Relaxed structures: Ge6S3Se2Te

The amount of Al in Ge6S3Se2Te was varied, by putting it in place of one Ge atom (site 6 of 6) in cells of 36 and 12 atoms. In each cell the atoms and the lattice relaxed.

Al substituting for Ge (site 6 of 6) in Ge6S3Se2Te (P3m1), 5.56% Al, relaxed in PBEsol (GPAW):
{"group": "P31m", "cell": {"a": 6.752, "c": 19.204}, "sites": [["Al", "1a", 0, 0, 0.1467], ["Ge", "1a", 0, 0, 0.6738], ["Ge", "2b", "1/3", "2/3", 0.16], ["Ge", "2b", "1/3", "2/3", 0.6735], ["Ge", "3c", 0, 0.3342, 0.3481], ["Ge", "3c", 0, 0.3487, 0.8437], ["Ge", "3c", 0, 0.6665, 0.503], ["Ge", "3c", 0, 0.6876, 0], ["S", "1a", 0, 0, 0.4149], ["S", "1a", 0, 0, 0.9187], ["S", "2b", "1/3", "2/3", 0.4156], ["S", "2b", "1/3", "2/3", 0.9119], ["S", "3c", 0, 0.2993, 0.0747], ["Se", "3c", 0, 0.3335, 0.5795], ["Se", "3c", 0, 0.6658, 0.7507], ["Te", "3c", 0, 0.6755, 0.2416]]}

Al substituting for Ge (site 6 of 6) in Ge6S3Se2Te (P3m1), 16.7% Al, relaxed in PBEsol (GPAW):
12
Lattice="1.9046 -3.2989 0 1.9046 3.2989 0 0 0 19.8712" pbc="T T T"
Ge 0 0 0.164
S 1.905 1.1 1.45
Ge 1.905 -1.1 3.315
Se 0 0 4.761
Ge 1.905 1.1 6.723
Se 1.905 -1.1 8.18
Ge 0 0 10.102
S 1.905 1.1 11.43
Ge 1.905 -1.1 13.224
Te 0 0 15.009
Al 1.905 1.1 16.897
S 1.905 -1.1 18.035
